Orthorhombic Pd2PtAgO6 from first principles

This crystal was built from Pt3AgO6 (Cmmm) by replacing 66.7% of the Pt by Pd in an ordered pattern.

r2SCAN: meta-GGA DFT (VASP), gave the structure
MACE-MPA-0: machine-learned potential, relaxed for itself

Computing times, on virtual CPUs of a shared Intel Xeon server
Method | k-points | One run
r2SCAN (VASP) | 6×6×10 | not given
r2SCAN (GPAW) | 6×6×10 | 15 min on 8 CPUs
OFR2 (VASP) | 6×6×10 | not given
MACE-MPA-0 | n/a | under 1 s on 1 CPU
PBEsol+DMFT (w2dynamics) | 12×6×6 | not given
One run is the wall time to compute the 10-atom cell from scratch, at fixed geometry with those k-points, plus any analysis of its bands, orbitals and charges, which differs between methods. DMFT's k-points and times are for primitive cells, which can have fewer atoms, and one run covers its bands and all the iterations of its loop.

The density of states is a broadened average over interpolated bands, and can be 20% or more from the value at the Fermi level itself.

The crystal is orthorhombic (Cmmm). Its primitive cell in fractional coordinates:
a, b, c = 6.282, 6.282, 3.099 Å; α, β, γ = 90°, 90°, 109.2°
O 0.84 0.16 0.5
O 0.16 0.84 0.5
O 0.829 0.5722 0
O 0.171 0.4278 0
O 0.5722 0.829 0
O 0.4278 0.171 0
Ag 0 0 0
Pt 0.5 0.5 0
Pd 0 0.5 0.5
Pd 0.5 0 0.5

Property | r2SCAN | MACE-MPA-0
Formation energy (eV/atom) | −0.547 | −0.533
Volume per atom (Å³) | 11.55 | 12.02
Bulk modulus (GPa) | n/a | 154
Density of states within 0.4 eV of E_F (states/eV per atom) | 0.36 | n/a

It has no band gap in r2SCAN, and the states at the Fermi level are mainly O p and Ag d. Dynamical mean-field theory (PBEsol+DMFT in w2dynamics; U = 5.2 eV and J = 0.7 eV on Pd d; a static U of 8 eV on O p) describes the paramagnet at 600 K. Such results depend on U and J, and some true Mott insulators stay metals. The paramagnet is a Fermi liquid. It has a mass enhancement of 1.0 and no large unscreened d moment.

At 0 K, MACE-MPA-0 finds no imaginary vibration in a supercell of 20 atoms. Its r2SCAN energy of mixing from Pt3AgO6 and Pd3AgO6 in the Cmmm structure is +10 meV/atom.